Orthorhombic TaVAsP from first principles

The starting structure is that of TaP (I4_1md), with half of the P replaced by As and half of the Ta replaced by V in one ordered arrangement.

Structure relaxed by PBE in the program GPAW. Relaxed separately: the machine-learned potential PET-OMat-S.

Computing times, on virtual CPUs of a shared server
Method | k-points | One run
PBE (GPAW) | 11×11×11 | 2.3 min on 4 CPUs
r2SCAN (VASP) | 11×11×11 | not given
PET-OMat-S | n/a | under 1 s on 1 CPU
One run is the wall time to compute the 4-atom cell from scratch, at fixed geometry with those k-points, plus any analysis of its bands, orbitals and charges, which differs between methods.

The density of states is a broadened average over interpolated bands, and can be 20% or more from the value at the Fermi level itself. The formation energy's elemental references include orthorhombic P. The Fermi velocity is from interpolated bands, which at times puts it 10 to 20% too low.

Property | Method and value
Formation energy (eV/atom) | PBE gives −0.649, PET-OMat-S gives −0.621
Volume per atom (Å³) | PBE gives 15.68, PET-OMat-S gives 15.67
Bulk modulus (GPa) | PET-OMat-S gives 162
Density of states at E_F (states/eV per atom) | PBE gives 0.34
Mean Fermi velocity (10⁵ m/s) | PBE gives 2.6

It has no band gap in PBE, and the states at the Fermi level are mainly V d and Ta d.

At 0 K, PET-OMat-S finds no imaginary vibration in a supercell of 16 atoms.

The crystal is orthorhombic (Imm2). Its primitive cell in extended XYZ format, in Å:
4
Lattice="0 -3.3056 0 -3.3494 0 0 1.6747 -1.6528 -5.6631" pbc="T T T"
P -1.675 -1.653 -3.71
V 0 -3.306 -2.912
As 0 -1.653 -1.026
Ta 0 -1.653 -5.581